Relaxed structures: Ti3Mo2Cu5

Hydrostatic pressure was applied to Ti3Mo2Cu5. The atoms and the lattice relaxed at each pressure.

Ti3Mo2Cu5 (P3m1), at 5 GPa, relaxed in r2SCAN (VASP):
{"group": "P3m1", "cell": {"a": 2.673, "c": 22.178}, "sites": [["Cu", "1b", "1/3", "2/3", 0.0595], ["Cu", "1b", "1/3", "2/3", 0.2365], ["Cu", "1b", "1/3", "2/3", 0.4357], ["Cu", "1c", "2/3", "1/3", 0.1473], ["Cu", "1c", "2/3", "1/3", 0.9705], ["Mo", "1b", "1/3", "2/3", 0.6476], ["Mo", "1c", "2/3", "1/3", 0.7599], ["Ti", "1b", "1/3", "2/3", 0.8718], ["Ti", "1c", "2/3", "1/3", 0.3353], ["Ti", "1c", "2/3", "1/3", 0.5359]]}

Ti3Mo2Cu5 (P3m1), at 5 GPa, relaxed in PBEsol (VASP):
{"group": "P3m1", "cell": {"a": 2.645, "c": 22.133}, "sites": [["Cu", "1b", "1/3", "2/3", 0.0592], ["Cu", "1b", "1/3", "2/3", 0.237], ["Cu", "1b", "1/3", "2/3", 0.4359], ["Cu", "1c", "2/3", "1/3", 0.1475], ["Cu", "1c", "2/3", "1/3", 0.9698], ["Mo", "1b", "1/3", "2/3", 0.648], ["Mo", "1c", "2/3", "1/3", 0.7594], ["Ti", "1b", "1/3", "2/3", 0.871], ["Ti", "1c", "2/3", "1/3", 0.3356], ["Ti", "1c", "2/3", "1/3", 0.5365]]}

Ti3Mo2Cu5 (P3m1), at 10 GPa, relaxed in r2SCAN (VASP):
{"group": "P3m1", "cell": {"a": 2.646, "c": 22.005}, "sites": [["Cu", "1b", "1/3", "2/3", 0.0597], ["Cu", "1b", "1/3", "2/3", 0.2364], ["Cu", "1b", "1/3", "2/3", 0.4353], ["Cu", "1c", "2/3", "1/3", 0.1474], ["Cu", "1c", "2/3", "1/3", 0.9709], ["Mo", "1b", "1/3", "2/3", 0.6474], ["Mo", "1c", "2/3", "1/3", 0.7601], ["Ti", "1b", "1/3", "2/3", 0.8721], ["Ti", "1c", "2/3", "1/3", 0.3351], ["Ti", "1c", "2/3", "1/3", 0.5355]]}

Ti3Mo2Cu5 (P3m1), at 10 GPa, relaxed in PBEsol (VASP):
{"group": "P3m1", "cell": {"a": 2.62, "c": 21.96}, "sites": [["Cu", "1b", "1/3", "2/3", 0.0593], ["Cu", "1b", "1/3", "2/3", 0.237], ["Cu", "1b", "1/3", "2/3", 0.4357], ["Cu", "1c", "2/3", "1/3", 0.1476], ["Cu", "1c", "2/3", "1/3", 0.9701], ["Mo", "1b", "1/3", "2/3", 0.6477], ["Mo", "1c", "2/3", "1/3", 0.7596], ["Ti", "1b", "1/3", "2/3", 0.8713], ["Ti", "1c", "2/3", "1/3", 0.3355], ["Ti", "1c", "2/3", "1/3", 0.5362]]}

Ti3Mo2Cu5 (P3m1), at 15 GPa, relaxed in r2SCAN (VASP):
{"group": "P3m1", "cell": {"a": 2.623, "c": 21.853}, "sites": [["Cu", "1b", "1/3", "2/3", 0.0599], ["Cu", "1b", "1/3", "2/3", 0.2364], ["Cu", "1b", "1/3", "2/3", 0.435], ["Cu", "1c", "2/3", "1/3", 0.1476], ["Cu", "1c", "2/3", "1/3", 0.9711], ["Mo", "1b", "1/3", "2/3", 0.6472], ["Mo", "1c", "2/3", "1/3", 0.7602], ["Ti", "1b", "1/3", "2/3", 0.8724], ["Ti", "1c", "2/3", "1/3", 0.335], ["Ti", "1c", "2/3", "1/3", 0.5351]]}

Ti3Mo2Cu5 (P3m1), at 15 GPa, relaxed in PBEsol (VASP):
{"group": "P3m1", "cell": {"a": 2.597, "c": 21.806}, "sites": [["Cu", "1b", "1/3", "2/3", 0.0594], ["Cu", "1b", "1/3", "2/3", 0.237], ["Cu", "1b", "1/3", "2/3", 0.4356], ["Cu", "1c", "2/3", "1/3", 0.1477], ["Cu", "1c", "2/3", "1/3", 0.9702], ["Mo", "1b", "1/3", "2/3", 0.6475], ["Mo", "1c", "2/3", "1/3", 0.7597], ["Ti", "1b", "1/3", "2/3", 0.8715], ["Ti", "1c", "2/3", "1/3", 0.3355], ["Ti", "1c", "2/3", "1/3", 0.5359]]}
